YNi4Al (P-6m2)

The starting structure is that of GdNi4Al (P-6m2), with Gd replaced by Y.

Structure relaxed by PBE in the program VASP. Relaxed separately: the machine-learned potential SevenNet-0.

Computing times, on virtual CPUs of a shared server
Method | k-points | One run
PBE (VASP) | 9×9×10 | 4.5 min on 1 CPU
SevenNet-0 | n/a | under 1 s on 1 CPU
One run is the wall time to compute the 6-atom cell from scratch, at fixed geometry with those k-points, plus any analysis of its bands, orbitals and charges, which differs between methods.

The density of states is a broadened average over interpolated bands, and can be 20% or more from the value at the Fermi level itself. The properties listed below are for a state with no moment on Ni.

Method | Formation energy (eV/atom) | Volume per atom (Å³) | Bulk modulus (GPa) | Density of states at E_F (states/eV per atom)
PBE | −0.468 | 14.30 | n/a | 0.69
SevenNet-0 | −0.484 | 14.23 | 136 | n/a

It has no band gap in PBE, and the states at the Fermi level are mainly Ni d.

A sample of this composition has been made, with a cell that fits P6/mmm (Bobet et al., 2000).

At 0 K, SevenNet-0 finds it unstable, with imaginary vibration in a supercell of 48 atoms (down to 42i cm⁻¹).

The crystal is hexagonal (P-6m2). Its primitive cell in fractional coordinates:
a, b, c = 5.064, 5.064, 3.865 Å; α, β, γ = 90°, 90°, 120°
Al 0.6667 0.3333 0
Ni 0.3333 0.6667 0
Ni 0.4978 0.5022 0.5
Ni 0.4978 0.9956 0.5
Ni 0.0044 0.5022 0.5
Y 0 0 0